Relaxed structures: La3LuO6

In La3LuO6, every Lu atom was replaced by Sc or Y. Each began in the structure of La3LuO6, and the atoms and the lattice relaxed within its symmetry.

La3LuO6 (Cm), relaxed in BLYP+D3(BJ)-ATM (our DFT code):
{"group": "Cm", "cell": {"a": 13.711, "b": 3.902, "c": 6.606, "beta": 117.73}, "sites": [["La", "2a", 0.1157, 0, 0.7893], ["La", "2a", 0.1194, 0.5, 0.2853], ["La", "2a", 0.3775, 0.5, 0.2047], ["Lu", "2a", 0.3634, 0, 0.687], ["O", "2a", 0.0071, 0, 0.0047], ["O", "2a", 0.18, 0, 0.5094], ["O", "2a", 0.1834, 0.5, 0.0158], ["O", "2a", 0.3274, 0.5, 0.5122], ["O", "2a", 0.3313, 0, 0.9781], ["O", "2a", 0.4949, 0, 0.5135]]}

La3LuO6 (Cm), relaxed in r2SCAN+rVV10 (our DFT code):
{"group": "Cm", "cell": {"a": 13.584, "b": 3.887, "c": 6.602, "beta": 118.2}, "sites": [["La", "2a", 0.1161, 0, 0.7893], ["La", "2a", 0.1189, 0.5, 0.2833], ["La", "2a", 0.3786, 0.5, 0.2074], ["Lu", "2a", 0.3637, 0, 0.6875], ["O", "2a", 0.0067, 0, 0.0007], ["O", "2a", 0.1789, 0, 0.5081], ["O", "2a", 0.184, 0.5, 0.0171], ["O", "2a", 0.3268, 0.5, 0.5121], ["O", "2a", 0.3325, 0, 0.9789], ["O", "2a", 0.4938, 0, 0.5157]]}

La3ScO6 (Cm), relaxed in LDA (VASP):
{"group": "Cm", "cell": {"a": 13.166, "b": 3.897, "c": 6.328, "beta": 114.74}, "sites": [["La", "2a", 0.1074, 0, 0.7893], ["La", "2a", 0.1202, 0.5, 0.2959], ["La", "2a", 0.3758, 0.5, 0.1876], ["O", "2a", 0.023, 0, 0.051], ["O", "2a", 0.1816, 0.5, 0.0048], ["O", "2a", 0.1843, 0, 0.5137], ["O", "2a", 0.3321, 0.5, 0.528], ["O", "2a", 0.3358, 0, 0.9614], ["O", "2a", 0.489, 0, 0.509], ["Sc", "2a", 0.3509, 0, 0.6593]]}

La3ScO6 (Cm), relaxed in BLYP+D3(BJ)-ATM (our DFT code):
{"group": "Cm", "cell": {"a": 13.605, "b": 3.969, "c": 6.303, "beta": 110.0}, "sites": [["La", "2a", 0.0883, 0, 0.7866], ["La", "2a", 0.1235, 0.5, 0.3131], ["La", "2a", 0.3705, 0.5, 0.1566], ["O", "2a", 0.0356, 0, 0.1019], ["O", "2a", 0.1797, 0.5, 0.9902], ["O", "2a", 0.1851, 0, 0.5393], ["O", "2a", 0.3262, 0.5, 0.5074], ["O", "2a", 0.3631, 0, 0.9539], ["O", "2a", 0.4852, 0, 0.5224], ["Sc", "2a", 0.3428, 0, 0.6286]]}

La3ScO6 (Cm), relaxed in r2SCAN+rVV10 (our DFT code):
{"group": "Cm", "cell": {"a": 13.422, "b": 3.964, "c": 6.335, "beta": 112.65}, "sites": [["La", "2a", 0.1007, 0, 0.7887], ["La", "2a", 0.1214, 0.5, 0.3025], ["La", "2a", 0.3735, 0.5, 0.1751], ["O", "2a", 0.0285, 0, 0.071], ["O", "2a", 0.1807, 0.5, 0.9981], ["O", "2a", 0.1849, 0, 0.5203], ["O", "2a", 0.3308, 0.5, 0.5243], ["O", "2a", 0.3454, 0, 0.96], ["O", "2a", 0.4872, 0, 0.5138], ["Sc", "2a", 0.3469, 0, 0.6461]]}

La3YO6 (Cm), relaxed in LDA (VASP):
{"group": "Cm", "cell": {"a": 13.463, "b": 3.833, "c": 6.612, "beta": 119.24}, "sites": [["La", "2a", 0.1188, 0.5, 0.2809], ["La", "2a", 0.119, 0, 0.7895], ["La", "2a", 0.3801, 0.5, 0.2145], ["O", "2a", 0.0034, 0, 0.9905], ["O", "2a", 0.1762, 0, 0.5065], ["O", "2a", 0.1835, 0.5, 0.0183], ["O", "2a", 0.3243, 0.5, 0.5032], ["O", "2a", 0.3311, 0, 0.9844], ["O", "2a", 0.495, 0, 0.5157], ["Y", "2a", 0.3687, 0, 0.6965]]}

La3YO6 (Cm), relaxed in BLYP+D3(BJ)-ATM (our DFT code):
{"group": "Cm", "cell": {"a": 13.82, "b": 3.888, "c": 6.68, "beta": 118.53}, "sites": [["La", "2a", 0.1184, 0, 0.7893], ["La", "2a", 0.1203, 0.5, 0.2841], ["La", "2a", 0.3781, 0.5, 0.2101], ["O", "2a", 0.0035, 0, 0.9939], ["O", "2a", 0.1778, 0, 0.5085], ["O", "2a", 0.1831, 0.5, 0.0172], ["O", "2a", 0.3252, 0.5, 0.5052], ["O", "2a", 0.33, 0, 0.9824], ["O", "2a", 0.4957, 0, 0.5134], ["Y", "2a", 0.3679, 0, 0.6958]]}

La3YO6 (Cm), relaxed in r2SCAN+rVV10 (our DFT code):
{"group": "Cm", "cell": {"a": 13.706, "b": 3.877, "c": 6.68, "beta": 118.92}, "sites": [["La", "2a", 0.1189, 0, 0.7897], ["La", "2a", 0.1197, 0.5, 0.2823], ["La", "2a", 0.3791, 0.5, 0.2126], ["O", "2a", 0.0033, 0, 0.9906], ["O", "2a", 0.1764, 0, 0.5069], ["O", "2a", 0.1836, 0.5, 0.0183], ["O", "2a", 0.3244, 0.5, 0.504], ["O", "2a", 0.3312, 0, 0.9839], ["O", "2a", 0.495, 0, 0.5157], ["Y", "2a", 0.3683, 0, 0.696]]}
